Relaxed structures: Si2CSn

A uniaxial stress strained Si2CSn along [001]. Positive strain is tensile. Indices refer to the conventional cell of the ordered crystal (Fmm2). The atoms and the rest of the lattice relaxed, so that the only stress is the imposed one.

Si2CSn (Fmm2), relaxed in PBE (VASP):
{"group": "Fmm2", "cell": {"a": 3.703, "b": 8.999, "c": 9.132}, "sites": [["C", "4a", 0, 0, 0.1534], ["Si", "8c", 0, 0.1716, 0.0276], ["Sn", "4a", 0, 0, 0.7915]]}

Si2CSn (Fmm2), relaxed in LAK (VASP):
{"group": "Fmm2", "cell": {"a": 3.707, "b": 8.996, "c": 9.166}, "sites": [["C", "4a", 0, 0, 0.1533], ["Si", "8c", 0, 0.1717, 0.0274], ["Sn", "4a", 0, 0, 0.792]]}

Si2CSn (Fmm2), relaxed in rev-vdW-DF2 (CP2K):
{"group": "Fmm2", "cell": {"a": 3.715, "b": 8.993, "c": 9.169}, "sites": [["C", "4a", 0, 0, 0.1522], ["Si", "8c", 0, 0.1723, 0.0278], ["Sn", "4a", 0, 0, 0.7922]]}

Si2CSn (Fmm2), -1% uniaxial strain along [001], relaxed in r2SCAN (VASP):
{"group": "Fmm2", "cell": {"a": 3.683, "b": 8.979, "c": 8.979}, "sites": [["C", "4a", 0, 0, 0.1537], ["Si", "8c", 0, 0.1719, 0.0274], ["Sn", "4a", 0, 0, 0.7915]]}

Si2CSn (Fmm2), -1% uniaxial strain along [001], relaxed in PBEsol (Quantum ESPRESSO):
{"group": "Fmm2", "cell": {"a": 3.68, "b": 8.957, "c": 8.96}, "sites": [["C", "4a", 0, 0, 0.154], ["Si", "8c", 0, 0.1718, 0.0275], ["Sn", "4a", 0, 0, 0.791]]}

Si2CSn (Fmm2), -1% uniaxial strain along [001], relaxed in PBE (VASP):
{"group": "Fmm2", "cell": {"a": 3.71, "b": 9.025, "c": 9.041}, "sites": [["C", "4a", 0, 0, 0.1533], ["Si", "8c", 0, 0.172, 0.0277], ["Sn", "4a", 0, 0, 0.7912]]}

Si2CSn (Fmm2), -1% uniaxial strain along [001], relaxed in LAK (VASP):
{"group": "Fmm2", "cell": {"a": 3.712, "b": 9.022, "c": 9.075}, "sites": [["C", "4a", 0, 0, 0.1533], ["Si", "8c", 0, 0.1721, 0.0275], ["Sn", "4a", 0, 0, 0.7917]]}

Si2CSn (Fmm2), -1% uniaxial strain along [001], relaxed in rev-vdW-DF2 (CP2K):
{"group": "Fmm2", "cell": {"a": 3.721, "b": 9.018, "c": 9.078}, "sites": [["C", "4a", 0, 0, 0.1522], ["Si", "8c", 0, 0.1726, 0.0279], ["Sn", "4a", 0, 0, 0.792]]}

Si2CSn (Fmm2), +1% uniaxial strain along [001], relaxed in r2SCAN (VASP):
{"group": "Fmm2", "cell": {"a": 3.67, "b": 8.925, "c": 9.16}, "sites": [["C", "4a", 0, 0, 0.1539], ["Si", "8c", 0, 0.1711, 0.027], ["Sn", "4a", 0, 0, 0.792]]}

Si2CSn (Fmm2), +1% uniaxial strain along [001], relaxed in PBEsol (Quantum ESPRESSO):
{"group": "Fmm2", "cell": {"a": 3.661, "b": 8.911, "c": 9.141}, "sites": [["C", "4a", 0, 0, 0.1542], ["Si", "8c", 0, 0.1708, 0.0271], ["Sn", "4a", 0, 0, 0.7917]]}

Si2CSn (Fmm2), +1% uniaxial strain along [001], relaxed in PBE (VASP):
{"group": "Fmm2", "cell": {"a": 3.696, "b": 8.975, "c": 9.223}, "sites": [["C", "4a", 0, 0, 0.1535], ["Si", "8c", 0, 0.1712, 0.0274], ["Sn", "4a", 0, 0, 0.7917]]}

Si2CSn (Fmm2), +1% uniaxial strain along [001], relaxed in LAK (VASP):
{"group": "Fmm2", "cell": {"a": 3.702, "b": 8.969, "c": 9.259}, "sites": [["C", "4a", 0, 0, 0.1534], ["Si", "8c", 0, 0.1714, 0.0272], ["Sn", "4a", 0, 0, 0.7922]]}

Si2CSn (Fmm2), +1% uniaxial strain along [001], relaxed in rev-vdW-DF2 (CP2K):
{"group": "Fmm2", "cell": {"a": 3.711, "b": 8.967, "c": 9.261}, "sites": [["C", "4a", 0, 0, 0.8477], ["Si", "8c", 0, 0.172, 0.9723], ["Sn", "4a", 0, 0, 0.2076]]}

Si2CSn (Fmm2), +2% uniaxial strain along [001], relaxed in r2SCAN (VASP):
{"group": "Fmm2", "cell": {"a": 3.665, "b": 8.899, "c": 9.251}, "sites": [["C", "4a", 0, 0, 0.154], ["Si", "8c", 0, 0.1708, 0.0269], ["Sn", "4a", 0, 0, 0.7922]]}

Si2CSn (Fmm2), +2% uniaxial strain along [001], relaxed in PBEsol (Quantum ESPRESSO):
{"group": "Fmm2", "cell": {"a": 3.655, "b": 8.882, "c": 9.231}, "sites": [["C", "4a", 0, 0, 0.1543], ["Si", "8c", 0, 0.1704, 0.0269], ["Sn", "4a", 0, 0, 0.7919]]}

Si2CSn (Fmm2), +2% uniaxial strain along [001], relaxed in PBE (VASP):
{"group": "Fmm2", "cell": {"a": 3.69, "b": 8.951, "c": 9.315}, "sites": [["C", "4a", 0, 0, 0.8465], ["Si", "8c", 0, 0.1708, 0.9727], ["Sn", "4a", 0, 0, 0.208]]}

Si2CSn (Fmm2), +2% uniaxial strain along [001], relaxed in LAK (VASP):
{"group": "Fmm2", "cell": {"a": 3.697, "b": 8.944, "c": 9.35}, "sites": [["C", "4a", 0, 0, 0.1534], ["Si", "8c", 0, 0.1711, 0.0271], ["Sn", "4a", 0, 0, 0.7924]]}

Si2CSn (Fmm2), +2% uniaxial strain along [001], relaxed in rev-vdW-DF2 (CP2K):
{"group": "Fmm2", "cell": {"a": 3.706, "b": 8.944, "c": 9.353}, "sites": [["C", "4a", 0, 0, 0.1523], ["Si", "8c", 0, 0.1716, 0.0276], ["Sn", "4a", 0, 0, 0.7926]]}

Si2CSn (Fmm2), +2% uniaxial strain along [001], other dimensions held, relaxed in r2SCAN (VASP):
{"group": "Fmm2", "cell": {"a": 3.677, "b": 8.951, "c": 9.251}, "sites": [["C", "4a", 0, 0, 0.1537], ["Si", "8c", 0, 0.1709, 0.0271], ["Sn", "4a", 0, 0, 0.7922]]}

Si2CSn (Fmm2), +2% uniaxial strain along [001], other dimensions held, relaxed in PBEsol (Quantum ESPRESSO):
{"group": "Fmm2", "cell": {"a": 3.67, "b": 8.933, "c": 9.231}, "sites": [["C", "4a", 0, 0, 0.8461], ["Si", "8c", 0, 0.1705, 0.9729], ["Sn", "4a", 0, 0, 0.2082]]}

Si2CSn (Fmm2), +2% uniaxial strain along [001], other dimensions held, relaxed in PBE (VASP):
{"group": "Fmm2", "cell": {"a": 3.703, "b": 9.0, "c": 9.315}, "sites": [["C", "4a", 0, 0, 0.1531], ["Si", "8c", 0, 0.1709, 0.0275], ["Sn", "4a", 0, 0, 0.7919]]}

Si2CSn (Fmm2), +2% uniaxial strain along [001], other dimensions held, relaxed in LAK (VASP):
{"group": "Fmm2", "cell": {"a": 3.707, "b": 8.997, "c": 9.35}, "sites": [["C", "4a", 0, 0, 0.8469], ["Si", "8c", 0, 0.1712, 0.9728], ["Sn", "4a", 0, 0, 0.2075]]}

Si2CSn (Fmm2), +2% uniaxial strain along [001], other dimensions held, relaxed in rev-vdW-DF2 (CP2K):
{"group": "Fmm2", "cell": {"a": 3.715, "b": 8.993, "c": 9.353}, "sites": [["C", "4a", 0, 0, 0.1519], ["Si", "8c", 0, 0.1717, 0.0277], ["Sn", "4a", 0, 0, 0.7926]]}
